Relaxed structures: BaSnO3

The amount of K in BaSnO3 was varied, by putting it in place of one Ba atom in cells of 40 and 20 atoms. In each cell the atoms and the lattice relaxed.

BaSnO3 (Pm-3m), relaxed in revTPSS (VASP):
{"group": "Pm-3m", "cell": {"a": 4.144}, "sites": [["Ba", "1b", 0.5, 0.5, 0.5], ["O", "3d", 0, 0, 0.5], ["Sn", "1a", 0, 0, 0]]}

BaSnO3 (Pm-3m), relaxed in RPBE (SIESTA):
{"group": "Pm-3m", "cell": {"a": 4.249}, "sites": [["Ba", "1b", 0.5, 0.5, 0.5], ["O", "3d", 0, 0, 0.5], ["Sn", "1a", 0, 0, 0]]}

K substituting for Ba in BaSnO3 (Pm-3m), 12.5% K, relaxed in PBE (GPAW):
{"group": "Pm-3m", "cell": {"a": 8.344}, "sites": [["Ba", "1b", 0.5, 0.5, 0.5], ["Ba", "3c", 0, 0.5, 0.5], ["Ba", "3d", 0, 0, 0.5], ["K", "1a", 0, 0, 0], ["O", "12i", 0, 0.2546, 0.2546], ["O", "12j", 0.2507, 0.2507, 0.5], ["Sn", "8g", 0.2487, 0.2487, 0.2487]]}

K substituting for Ba in BaSnO3 (Pm-3m), 12.5% K, relaxed in rev-vdW-DF2 (VASP):
{"group": "Pm-3m", "cell": {"a": 8.296}, "sites": [["Ba", "1b", 0.5, 0.5, 0.5], ["Ba", "3c", 0, 0.5, 0.5], ["Ba", "3d", 0, 0, 0.5], ["K", "1a", 0, 0, 0], ["O", "12i", 0, 0.2549, 0.2549], ["O", "12j", 0.2508, 0.2508, 0.5], ["Sn", "8g", 0.2488, 0.2488, 0.2488]]}

K substituting for Ba in BaSnO3 (Pm-3m), 12.5% K, relaxed in RPBE (SIESTA):
{"group": "Pm-3m", "cell": {"a": 8.499}, "sites": [["Ba", "1b", 0.5, 0.5, 0.5], ["Ba", "3c", 0, 0.5, 0.5], ["Ba", "3d", 0, 0, 0.5], ["K", "1a", 0, 0, 0], ["O", "12i", 0, 0.2563, 0.2563], ["O", "12j", 0.251, 0.251, 0.5], ["Sn", "8g", 0.2488, 0.2488, 0.2488]]}

K substituting for Ba in BaSnO3 (Pm-3m), 25% K, spin-polarized, relaxed in PBE (GPAW):
{"group": "Im-3m", "cell": {"a": 8.338}, "sites": [["Ba", "6b", 0, 0, 0.5], ["K", "2a", 0, 0, 0], ["O", "24h", 0, 0.2537, 0.2537], ["Sn", "8c", 0.25, 0.25, 0.25]]}

K substituting for Ba in BaSnO3 (Pm-3m), 25% K, spin-polarized, relaxed in rev-vdW-DF2 (VASP):
{"group": "Im-3m", "cell": {"a": 8.293}, "sites": [["Ba", "6b", 0, 0, 0.5], ["K", "2a", 0, 0, 0], ["O", "24h", 0, 0.2538, 0.2538], ["Sn", "8c", 0.25, 0.25, 0.25]]}

K substituting for Ba in BaSnO3 (Pm-3m), 25% K, spin-polarized, relaxed in revTPSS (VASP):
{"group": "Im-3m", "cell": {"a": 8.281}, "sites": [["Ba", "6b", 0, 0, 0.5], ["K", "2a", 0, 0, 0], ["O", "24h", 0, 0.2537, 0.2537], ["Sn", "8c", 0.25, 0.25, 0.25]]}
